Relaxed structures: InGa3PAs3

Films of InGa3PAs3 with (11-20) faces were cut to different thicknesses. Each has the bulk's composition, and bare surfaces. Indices refer to the conventional cell of the ordered crystal (R3m). The in-plane lattice was held at the bulk's, and all atoms relaxed.

InGa3PAs3 (R3m), relaxed in HSE06:
{"group": "R3m", "cell": {"a": 4.051, "c": 39.892}, "sites": [["As", "3a", 0, 0, 0.0594], ["As", "3a", 0, 0, 0.3112], ["As", "3a", 0, 0, 0.5626], ["Ga", "3a", 0, 0, 0.2495], ["Ga", "3a", 0, 0, 0.5009], ["Ga", "3a", 0, 0, 0.9981], ["In", "3a", 0, 0, 0.7521], ["P", "3a", 0, 0, 0.8161]]}

InGa3PAs3 (R3m), relaxed in r2SCAN+D4:
{"group": "R3m", "cell": {"a": 4.027, "c": 39.688}, "sites": [["As", "3a", 0, 0, 0.4373], ["As", "3a", 0, 0, 0.6889], ["As", "3a", 0, 0, 0.9409], ["Ga", "3a", 0, 0, 0.0021], ["Ga", "3a", 0, 0, 0.499], ["Ga", "3a", 0, 0, 0.7505], ["In", "3a", 0, 0, 0.2478], ["P", "3a", 0, 0, 0.1837]]}

The (11-20) surface of InGa3PAs3 (R3m), 4.0 Å film, relaxed in HSE06:
16
Lattice="13.5168 0.0067 0 -1.2161 6.9061 0 0 0 15.0182" pbc="T T F"
As 10.674 3.236 6.059
As 0.72 1.433 6.283
As 3.156 6.639 6.295
P 6.744 5.011 6.452
Ga 12.862 3.268 7.145
Ga 2.971 1.499 7.22
In 9.152 5.006 7.226
Ga 5.391 6.74 7.257
In 9.76 1.553 7.792
Ga 5.999 3.287 7.761
Ga 2.363 4.952 7.798
Ga 12.254 6.721 7.873
P 7.352 1.558 8.566
As 3.764 3.186 8.724
As 0.112 4.887 8.735
As 10.066 6.689 8.959

The (11-20) surface of InGa3PAs3 (R3m), 4.0 Å film, relaxed in PBEsol:
16
Lattice="13.449 0.0028 0 -1.2119 6.8826 0 0 0 15.0182" pbc="T T F"
As 10.626 3.226 6.05
As 0.718 1.432 6.275
As 3.139 6.618 6.286
P 6.706 4.997 6.443
Ga 2.954 1.489 7.233
Ga 12.796 3.25 7.158
In 9.104 4.978 7.244
Ga 5.359 6.714 7.269
Ga 5.965 3.272 7.749
In 9.71 1.537 7.774
Ga 2.348 4.93 7.785
Ga 12.19 6.691 7.86
P 7.312 1.556 8.575
As 3.745 3.177 8.732
As 0.112 4.874 8.743
As 10.02 6.668 8.968

The (11-20) surface of InGa3PAs3 (R3m), 4.0 Å film, relaxed in r2SCAN:
16
Lattice="13.481 0.0034 0 -1.2145 6.8971 0 0 0 15.0182" pbc="T T F"
As 10.654 3.23 6.053
As 0.717 1.426 6.294
As 3.144 6.63 6.306
P 6.719 5.011 6.46
Ga 12.829 3.257 7.14
Ga 2.961 1.494 7.223
In 9.132 4.995 7.231
Ga 5.371 6.734 7.261
In 9.739 1.546 7.788
Ga 5.978 3.285 7.757
Ga 2.353 4.942 7.795
Ga 12.222 6.706 7.878
P 7.326 1.562 8.558
As 3.751 3.181 8.713
As 0.11 4.874 8.724
As 10.046 6.679 8.965

The (11-20) surface of InGa3PAs3 (R3m), 6.1 Å film, relaxed in HSE06:
24
Lattice="13.5168 0.0067 0 -1.2161 6.9061 0 0 0 17.0364" pbc="T T F"
As 10.569 2.961 6.09
As 0.655 1.278 6.281
As 3.083 6.47 6.299
P 6.605 4.782 6.413
In 9.1 5.005 6.725
Ga 12.864 3.267 6.85
Ga 2.996 1.535 6.888
Ga 5.414 6.727 6.956
Ga 0.183 0.239 8.518
P 7.349 1.49 8.518
In 9.906 1.974 8.518
As 3.763 3.202 8.518
Ga 6.21 3.663 8.518
As 0.108 4.919 8.518
Ga 2.566 5.391 8.518
As 10.055 6.654 8.518
Ga 2.996 1.535 10.148
Ga 5.414 6.727 10.08
Ga 12.864 3.267 10.187
In 9.1 5.005 10.311
P 6.605 4.782 10.624
As 3.083 6.47 10.738
As 0.655 1.278 10.755
As 10.569 2.961 10.946

The (11-20) surface of InGa3PAs3 (R3m), 6.1 Å film, relaxed in PBEsol:
24
Lattice="13.449 0.0028 0 -1.2119 6.8826 0 0 0 17.0364" pbc="T T F"
As 10.517 2.936 6.089
As 0.646 1.267 6.278
As 3.062 6.44 6.296
P 6.555 4.754 6.409
In 9.049 4.976 6.745
Ga 2.977 1.523 6.906
Ga 12.799 3.249 6.869
Ga 5.382 6.698 6.976
Ga 0.199 0.262 8.518
P 7.311 1.493 8.518
In 9.861 1.981 8.518
As 3.745 3.197 8.518
Ga 6.184 3.661 8.518
As 0.112 4.915 8.518
Ga 2.564 5.391 8.518
As 10.014 6.638 8.518
Ga 2.977 1.523 10.131
Ga 5.382 6.698 10.06
Ga 12.799 3.249 10.168
In 9.049 4.976 10.292
P 6.555 4.754 10.627
As 3.062 6.44 10.741
As 0.646 1.267 10.759
As 10.517 2.936 10.947

The (11-20) surface of InGa3PAs3 (R3m), 6.1 Å film, relaxed in r2SCAN:
24
Lattice="13.481 0.0034 0 -1.2145 6.8971 0 0 0 17.0364" pbc="T T F"
As 10.549 2.955 6.087
As 0.655 1.277 6.286
As 3.07 6.462 6.304
P 6.576 4.773 6.415
In 9.076 4.999 6.721
Ga 12.834 3.258 6.85
Ga 2.987 1.531 6.892
Ga 5.393 6.714 6.96
Ga 0.188 0.24 8.518
P 7.324 1.485 8.518
In 9.884 1.975 8.518
As 3.749 3.195 8.518
Ga 6.189 3.656 8.518
As 0.106 4.911 8.518
Ga 2.558 5.383 8.518
As 10.033 6.645 8.518
Ga 2.987 1.531 10.145
Ga 5.393 6.714 10.076
Ga 12.834 3.258 10.187
In 9.076 4.999 10.316
P 6.576 4.773 10.622
As 3.07 6.462 10.732
As 0.655 1.277 10.75
As 10.549 2.955 10.949

The (11-20) surface of InGa3PAs3 (R3m), 8.1 Å film, relaxed in HSE06:
32
Lattice="13.5168 0.0067 0 -1.2161 6.9061 0 0 0 19.0546" pbc="T T F"
As 10.585 2.987 5.967
As 0.666 1.279 6.283
As 3.085 6.471 6.285
P 6.59 4.773 6.461
In 9.088 4.935 6.82
Ga 12.83 3.223 6.91
Ga 2.984 1.485 7.01
Ga 5.372 6.682 7.087
In 9.855 1.869 8.266
Ga 0.127 0.139 8.411
Ga 2.515 5.294 8.387
Ga 6.183 3.584 8.473
As 0.08 4.857 8.547
P 7.329 1.438 8.568
As 3.739 3.145 8.607
As 10.011 6.593 8.571
As 3.131 6.598 10.447
As 0.688 1.404 10.508
As 10.619 3.14 10.484
P 6.721 4.891 10.486
Ga 6.791 0.131 10.581
Ga -0.481 3.592 10.644
Ga 3.123 1.841 10.667
In 9.247 5.322 10.788
Ga 5.98 3.229 11.968
Ga 2.376 4.938 12.045
Ga 12.222 6.676 12.144
In 9.696 1.482 12.235
P 7.198 1.32 12.593
As 3.693 3.018 12.769
As 0.058 4.732 12.772
As 9.977 6.44 13.088

The (11-20) surface of InGa3PAs3 (R3m), 8.1 Å film, relaxed in PBEsol:
32
Lattice="13.449 0.0028 0 -1.2119 6.8826 0 0 0 19.0546" pbc="T T F"
As 10.534 2.968 5.958
As 0.66 1.269 6.288
As 3.064 6.443 6.287
P 6.542 4.748 6.472
Ga 12.76 3.202 6.93
In 9.039 4.901 6.851
Ga 2.967 1.472 7.036
Ga 5.337 6.654 7.114
In 9.808 1.866 8.259
Ga 0.135 0.148 8.419
Ga 2.504 5.281 8.39
Ga 6.156 3.576 8.49
As 0.08 4.845 8.549
P 7.293 1.44 8.572
As 3.722 3.139 8.618
As 9.966 6.571 8.586
As 3.116 6.58 10.437
As 0.686 1.404 10.505
As 10.572 3.13 10.469
P 6.687 4.881 10.482
Ga 6.762 0.135 10.565
Ga -0.471 3.589 10.636
Ga 3.11 1.84 10.665
In 9.202 5.307 10.796
Ga 5.943 3.212 11.941
Ga 2.361 4.913 12.019
Ga 12.154 6.643 12.125
In 9.645 1.459 12.204
P 7.148 1.306 12.582
As 3.67 3.002 12.768
As 0.054 4.711 12.766
As 9.928 6.409 13.096

The (11-20) surface of InGa3PAs3 (R3m), 8.1 Å film, relaxed in r2SCAN:
32
Lattice="13.481 0.0034 0 -1.2145 6.8971 0 0 0 19.0546" pbc="T T F"
As 10.567 2.98 5.961
As 0.665 1.276 6.295
As 3.07 6.462 6.297
P 6.561 4.764 6.471
In 9.065 4.925 6.816
Ga 12.8 3.215 6.909
Ga 2.975 1.482 7.014
Ga 5.351 6.672 7.089
In 9.832 1.869 8.264
Ga 0.13 0.138 8.419
Ga 2.506 5.286 8.395
Ga 6.163 3.578 8.481
As 0.079 4.849 8.542
P 7.304 1.435 8.564
As 3.726 3.14 8.605
As 9.989 6.583 8.57
As 3.119 6.589 10.45
As 0.686 1.4 10.512
As 10.596 3.134 10.484
P 6.697 4.883 10.491
Ga 6.77 0.129 10.574
Ga -0.477 3.586 10.636
Ga 3.114 1.837 10.66
In 9.224 5.317 10.791
Ga 5.958 3.223 11.966
Ga 2.368 4.931 12.041
Ga 12.193 6.664 12.146
In 9.673 1.476 12.239
P 7.168 1.315 12.584
As 3.678 3.013 12.758
As 0.057 4.724 12.759
As 9.96 6.428 13.094

The (11-20) surface of InGa3PAs3 (R3m), 10.1 Å film, relaxed in HSE06:
40
Lattice="13.5168 0.0067 0 -1.2161 6.9061 0 0 0 21.0728" pbc="T T F"
As 10.571 2.922 5.974
As 0.66 1.254 6.286
As 3.071 6.437 6.326
P 6.559 4.735 6.488
In 9.064 4.889 6.725
Ga 12.824 3.201 6.888
Ga 2.975 1.469 6.986
Ga 5.36 6.657 7.1
In 9.847 1.858 8.316
Ga 0.132 0.131 8.435
As 10.019 6.585 8.41
Ga 6.172 3.576 8.533
As 0.079 4.85 8.515
Ga 2.519 5.289 8.46
P 7.319 1.427 8.579
As 3.739 3.14 8.559
Ga 6.79 0.101 10.536
As 0.673 1.361 10.536
Ga 3.105 1.805 10.536
As 10.576 3.087 10.536
Ga -0.522 3.543 10.536
P 6.685 4.835 10.536
In 9.212 5.303 10.536
As 3.113 6.548 10.536
P 7.319 1.427 12.494
As 3.739 3.14 12.514
Ga 6.172 3.576 12.54
Ga 0.132 0.131 12.638
As 0.079 4.85 12.558
Ga 2.519 5.289 12.613
As 10.019 6.585 12.663
In 9.847 1.858 12.757
Ga 5.36 6.657 13.973
Ga 2.975 1.469 14.087
Ga 12.824 3.201 14.185
In 9.064 4.889 14.348
P 6.559 4.735 14.585
As 3.071 6.437 14.747
As 0.66 1.254 14.787
As 10.571 2.922 15.099

The (11-20) surface of InGa3PAs3 (R3m), 10.1 Å film, relaxed in PBEsol:
40
Lattice="13.449 0.0028 0 -1.2119 6.8826 0 0 0 21.0728" pbc="T T F"
As 10.521 2.895 5.977
As 0.652 1.245 6.295
As 3.05 6.408 6.335
P 6.505 4.708 6.501
In 9.01 4.85 6.753
Ga 12.754 3.181 6.915
Ga 2.957 1.456 7.015
Ga 5.324 6.628 7.135
In 9.801 1.855 8.321
Ga 0.14 0.14 8.445
As 9.974 6.56 8.413
Ga 6.144 3.568 8.549
As 0.081 4.841 8.522
Ga 2.511 5.278 8.47
P 7.282 1.429 8.59
As 3.722 3.133 8.569
Ga 6.761 0.103 10.536
As 0.669 1.363 10.536
Ga 3.09 1.8 10.536
As 10.527 3.075 10.536
Ga -0.515 3.538 10.536
P 6.648 4.823 10.536
In 9.164 5.287 10.536
As 3.099 6.53 10.536
P 7.282 1.429 12.482
As 3.722 3.133 12.504
Ga 6.144 3.568 12.524
Ga 0.14 0.14 12.628
As 0.081 4.841 12.551
Ga 2.511 5.278 12.603
As 9.974 6.56 12.66
In 9.801 1.855 12.752
Ga 5.324 6.628 13.938
Ga 2.957 1.456 14.058
Ga 12.754 3.181 14.158
In 9.01 4.85 14.32
P 6.505 4.708 14.572
As 3.05 6.408 14.738
As 0.652 1.245 14.778
As 10.521 2.895 15.096

The (11-20) surface of InGa3PAs3 (R3m), 10.1 Å film, relaxed in r2SCAN:
40
Lattice="13.481 0.0034 0 -1.2145 6.8971 0 0 0 21.0728" pbc="T T F"
As 10.554 2.914 5.97
As 0.66 1.253 6.297
As 3.057 6.428 6.338
P 6.53 4.726 6.496
In 9.04 4.878 6.722
Ga 12.794 3.193 6.891
Ga 2.967 1.466 6.995
Ga 5.339 6.645 7.107
In 9.824 1.857 8.314
Ga 0.135 0.13 8.441
As 9.997 6.574 8.408
Ga 6.151 3.569 8.538
As 0.078 4.843 8.517
Ga 2.511 5.281 8.467
P 7.294 1.423 8.58
As 3.725 3.134 8.562
Ga 6.769 0.1 10.536
As 0.672 1.361 10.536
Ga 3.096 1.803 10.536
As 10.553 3.082 10.536
Ga -0.518 3.539 10.536
P 6.66 4.828 10.536
In 9.187 5.298 10.536
As 3.1 6.541 10.536
P 7.294 1.423 12.493
As 3.725 3.134 12.511
Ga 6.151 3.569 12.534
Ga 0.135 0.13 12.632
As 0.078 4.843 12.556
Ga 2.511 5.281 12.606
As 9.997 6.574 12.665
In 9.824 1.857 12.758
Ga 5.339 6.645 13.966
Ga 2.967 1.466 14.078
Ga 12.794 3.193 14.182
In 9.04 4.878 14.351
P 6.53 4.726 14.577
As 3.057 6.428 14.735
As 0.66 1.253 14.776
As 10.554 2.914 15.103

The (11-20) surface of InGa3PAs3 (R3m), 10.1 Å film, relaxed in r2SCAN+D4:
40
Lattice="13.4307 0.0043 0 -1.2095 6.869 0 0 0 21.0728" pbc="T T F"
As 10.515 2.899 5.972
As 0.657 1.245 6.301
As 3.043 6.398 6.342
P 6.502 4.702 6.501
In 9.007 4.86 6.726
Ga 12.747 3.183 6.898
Ga 2.956 1.461 7.002
Ga 5.318 6.618 7.114
In 9.787 1.853 8.318
Ga 0.137 0.133 8.447
As 9.961 6.548 8.414
Ga 6.129 3.555 8.545
As 0.079 4.824 8.524
Ga 2.503 5.261 8.473
P 7.266 1.418 8.587
As 3.712 3.122 8.569
Ga 6.745 0.1 10.536
As 0.67 1.357 10.536
Ga 3.085 1.796 10.536
As 10.514 3.07 10.536
Ga -0.515 3.526 10.536
P 6.635 4.809 10.536
In 9.152 5.279 10.536
As 3.09 6.515 10.536
P 7.266 1.418 12.486
As 3.712 3.122 12.503
Ga 6.129 3.555 12.528
As 0.079 4.824 12.549
Ga 0.137 0.133 12.626
Ga 2.503 5.261 12.599
As 9.961 6.548 12.659
In 9.787 1.853 12.755
Ga 5.318 6.618 13.959
Ga 2.956 1.461 14.071
Ga 12.747 3.183 14.175
In 9.007 4.86 14.347
P 6.502 4.702 14.572
As 3.043 6.398 14.731
As 0.657 1.245 14.772
As 10.515 2.899 15.101
